Crystal record: Cu2Ni2Al5Si3 (Fmm2)

Cu2Ni2Al5Si3 was derived from PtAl2 (Fm-3m) by making a 1 + 1 superlattice of Pt and Ni (110) planes, then replacing 37.5% of the Al by Si in an ordered pattern, then replacing Pt by Cu.

VASP relaxed the cell in r2SCAN, with PBE PAW potentials (Al, Si, Ni, Cu), a 500 eV cutoff, Gaussian smearing of 0.1 eV. A copy was also relaxed with the machine-learned potential PET-OMat-S.

Computing times, on virtual CPUs of a shared Intel Xeon server
Method | k-points | One run
r2SCAN (VASP) | 6×6×6 | not given
r2SCAN (GPAW) | 6×6×6 | 4.8 min on 8 CPUs
PET-OMat-S | n/a | under 1 s on 1 CPU
One run is the wall time to compute the 12-atom cell from scratch, at fixed geometry with those k-points, plus any analysis of its bands, orbitals and charges, which differs between methods.

The properties listed below are for a state with no moment on Ni. The density of states is a broadened average over interpolated bands, and can be 20% or more from the value at the Fermi level itself.

data_Cu2Ni2Al5Si3
_symmetry_space_group_name_H-M 'Fmm2'
_symmetry_Int_Tables_number 42
_cell_length_a 7.841
_cell_length_b 7.845
_cell_length_c 11.238
_cell_angle_alpha 90
_cell_angle_beta 90
_cell_angle_gamma 90
loop_
_atom_site_label
_atom_site_fract_x
_atom_site_fract_y
_atom_site_fract_z
Al1 0 0 0.8688
Al2 0 0 0.3739
Al3 0.25 0.25 0.1294
Si1 0 0 0.1307
Al4 0 0 0.6279
Si2 0.25 0.25 0.3697
Ni1 0.245 0 0.2519
Cu1 0 0.2548 0.4984

At 0 K, PET-OMat-S finds no imaginary vibration at the zone centre.

Method | Formation energy (eV/atom) | Volume per atom (Å³) | Bulk modulus (GPa) | Density of states within 0.4 eV of E_F (states/eV per atom)
r2SCAN | −0.334 | 14.40 | n/a | 0.27
PET-OMat-S | −0.309 | 14.73 | 113 | n/a

It has no band gap in r2SCAN. With 7×7×7 k-points in place of 6×6×6, r2SCAN gives a density of states within 0.4 eV of E_F of 0.23 states/eV per atom.